Relaxed structures: ZnGa2S4

The Zn and Ga atoms of ZnGa2S4 were arranged in different patterns on the sites that they share. All patterns used one cell of 14 atoms with 6 of these sites, and the atoms and the lattice relaxed.

ZnGa2S4 (I-4), relaxed in PBE (GPAW):
{"group": "I-4", "cell": {"a": 5.378, "c": 10.552}, "sites": [["Ga", "2a", 0, 0, 0], ["Ga", "2c", 0, 0.5, 0.25], ["S", "8g", 0.2406, 0.7535, 0.3803], ["Zn", "2d", 0, 0.5, 0.75]]}

ZnGa2S4 (I-42m), relaxed in PBE (GPAW):
{"group": "I-42m", "cell": {"a": 5.266, "c": 10.922}, "sites": [["Ga", "4d", 0, 0.5, 0.25], ["S", "8i", 0.2387, 0.2387, 0.8784], ["Zn", "2b", 0, 0, 0.5]]}

ZnGa2S4 (Ama2), relaxed in PBE (GPAW):
{"group": "Ama2", "cell": {"a": 7.6, "b": 7.602, "c": 10.595}, "sites": [["Ga", "4a", 0, 0, 0.9937], ["Ga", "4b", 0.25, 0.2355, 0.7496], ["S", "4b", 0.25, 0.0008, 0.1285], ["S", "4b", 0.25, 0.4872, 0.1311], ["S", "8c", 0.0057, 0.2493, 0.3702], ["Zn", "4a", 0, 0, 0.5066]]}

ZnGa2S4 (Aem2), relaxed in PBE (GPAW):
{"group": "Aem2", "cell": {"a": 7.609, "b": 7.595, "c": 10.577}, "sites": [["Ga", "4a", 0, 0, 0.0063], ["Ga", "4c", 0.2543, 0.25, 0.7502], ["S", "4c", 0.0071, 0.25, 0.3728], ["S", "4c", 0.4939, 0.25, 0.3666], ["S", "8d", 0.2492, 0.0069, 0.1304], ["Zn", "4b", 0.5, 0, 0.4935]]}
